Relaxed structures: Sn3Si11

One point defect at a time was put into Sn3Si11: Si vacancy (site 6 of 6); Si-on-Sn antisite (site 1 of 2). The perfect cell has 28 atoms. Its lattice was held, and the atoms relaxed.

A neutral Si vacancy (site 6 of 6) in Sn3Si11 (I-4m2), 28-atom cell, relaxed in r2SCAN (VASP):
27
Lattice="-4.0043 4.0043 0 -4.0043 -4.0043 0 2.0021 2.0021 19.9948" pbc="T T T"
Si -4.617 1.988 0.519
Si -4.727 -2.01 1.712
Si -0.198 -0.164 2.379
Si -4.21 0.155 2.377
Si -6.195 -0.027 3.737
Si -2.191 0.046 3.727
Sn -2.124 -1.992 5.373
Sn -2.077 2.008 5.418
Si -4.088 2.009 7.025
Si -4.07 -1.998 7.057
Si -4.02 0.013 8.357
Si -0.006 -0.003 8.363
Sn -5.989 -0.002 10.008
Sn -1.994 0.004 9.988
Si -5.907 2.014 11.634
Si -1.901 1.991 11.638
Si -3.883 2.012 12.956
Si 0.123 1.987 12.957
Sn -3.835 -0.003 14.574
Sn -3.762 4.001 14.622
Si -1.803 -0.007 16.155
Si -1.738 3.997 16.297
Si -1.692 1.909 17.567
Si -5.696 2.08 17.567
Si 0.341 1.898 18.937
Si -3.663 2.09 18.938
Si -0.235 3.995 19.954

A neutral Si vacancy (site 6 of 6) in Sn3Si11 (I-4m2), 28-atom cell, relaxed in PBEsol (VASP):
27
Lattice="-3.9982 3.9982 0 -3.9982 -3.9982 0 1.9991 1.9991 19.9291" pbc="T T T"
Si -4.657 1.985 0.473
Si -4.8 -2.015 1.795
Si -4.18 0.181 2.315
Si -4.167 3.792 2.31
Si -6.161 -0.046 3.676
Si -2.158 0.071 3.658
Sn -2.125 -1.983 5.308
Sn -2.059 2.005 5.39
Si -4.048 -1.996 7.027
Si -4.09 2.006 6.979
Si -4.01 0.017 8.317
Si -3.993 3.989 8.324
Sn -1.987 0.007 9.95
Sn -5.973 -0.003 9.98
Si -5.893 2.016 11.602
Si -1.892 1.984 11.61
Si -3.875 2.015 12.927
Si 0.127 1.981 12.929
Sn -3.837 -0.001 14.541
Sn -3.746 3.996 14.602
Si -1.805 -0.005 16.119
Si -1.731 3.992 16.284
Si -1.686 1.903 17.541
Si -5.684 2.083 17.54
Si 0.34 1.889 18.905
Si -3.659 2.092 18.907
Si -0.275 3.988 19.907

A neutral Si-on-Sn antisite (site 1 of 2) in Sn3Si11 (I-4m2), 28-atom cell, relaxed in r2SCAN (VASP):
{"group": "C222", "cell": {"a": 5.663, "b": 39.99, "c": 5.663}, "sites": [["Si", "2c", 0, 0.5, 0.5], ["Si", "4g", 0, 0.1507, 0], ["Si", "4g", 0, 0.2835, 0], ["Si", "4g", 0, 0.4306, 0], ["Si", "4h", 0, 0.0694, 0.5], ["Si", "4h", 0, 0.2166, 0.5], ["Si", "4h", 0, 0.3508, 0.5], ["Si", "4k", 0.25, 0.25, 0.249], ["Si", "8l", 0.2355, 0.4634, 0.7355], ["Si", "8l", 0.2487, 0.317, 0.7484], ["Sn", "2a", 0, 0, 0], ["Sn", "8l", 0.2455, 0.1097, 0.2454]]}

A neutral Si-on-Sn antisite (site 1 of 2) in Sn3Si11 (I-4m2), 28-atom cell, relaxed in PBEsol (VASP):
{"group": "C222", "cell": {"a": 5.654, "b": 39.858, "c": 5.654}, "sites": [["Si", "2c", 0, 0.5, 0.5], ["Si", "4g", 0, 0.151, 0], ["Si", "4g", 0, 0.2835, 0], ["Si", "4g", 0, 0.4305, 0], ["Si", "4h", 0, 0.0695, 0.5], ["Si", "4h", 0, 0.2167, 0.5], ["Si", "4h", 0, 0.3508, 0.5], ["Si", "4k", 0.25, 0.25, 0.2487], ["Si", "8l", 0.2354, 0.4634, 0.7353], ["Si", "8l", 0.2484, 0.3169, 0.7479], ["Sn", "2a", 0, 0, 0], ["Sn", "8l", 0.2452, 0.1098, 0.2449]]}
